Sc2Au3Ag (P4mm)

The starting structure is a calculated one from the Open Quantum Materials Database.

The geometry is from r2SCAN (our DFT code, 500 eV cutoff) under symmetry constraints. Single-point runs followed with the hybrid HSE06 (our DFT code). Values from PBEsol (our DFT code) and the machine-learned potential PET-OMAD-S follow a separate relaxation.

Computing times, on virtual CPUs of a shared AMD EPYC server
Method | k-points | One run
r2SCAN (our DFT code) | 11×11×4 | 69 s on 1 CPU
r2SCAN (VASP) | 11×11×4 | not given
PBEsol (our DFT code) | 11×11×4 | 48 s on 1 CPU
r2SCAN+SOC (our DFT code) | 11×11×4 | 2.5 min on 1 CPU
SCAN+rVV10 (VASP) | 11×11×4 | not given
HSE06 (our DFT code) | 10×10×4 | 76 s on 6 CPUs
HSEsol (our DFT code) | 10×10×4 | 79 s on 6 CPUs
PET-OMAD-S | n/a | under 1 s on 1 CPU
One run is the wall time to compute the 6-atom cell from scratch, at fixed geometry with those k-points, plus any analysis of its bands, orbitals and charges, which differs between methods.

HSE06 tends to make a metal's bands too wide and its moments too large, so a GGA is often nearer to measurement. The density of states is a broadened average over interpolated bands, and can be 20% or more from the value at the Fermi level itself.

The crystal is tetragonal (P4mm). Its primitive cell in extended XYZ format, in Å:
6
Lattice="3.5438 0 0 0 3.5438 0 0 0 8.7762" pbc="T T T"
Sc 0 0 0.007
Sc 1.772 1.772 4.308
Ag 0 0 5.856
Au 0 0 2.984
Au 1.772 1.772 1.399
Au 1.772 1.772 7.295

Property | r2SCAN | HSE06 | PBEsol | PET-OMAD-S
Formation energy (eV/atom) | −0.762 | n/a | −0.742 | −0.737
Volume per atom (Å³) | 18.37 | n/a | 17.87 | 17.82
Bulk modulus (GPa) | n/a | n/a | 129 | 120
Density of states at E_F (states/eV per atom) | 0.35 | 0.28 | 0.37 | n/a
Shear modulus (GPa) | n/a | n/a | 54 | 49
Highest phonon at Γ (cm⁻¹) | n/a | n/a | 239 | 232

It has no band gap in r2SCAN. It has none in HSE06 or HSEsol either.

At 0 K, PBEsol finds no imaginary vibration at the zone centre.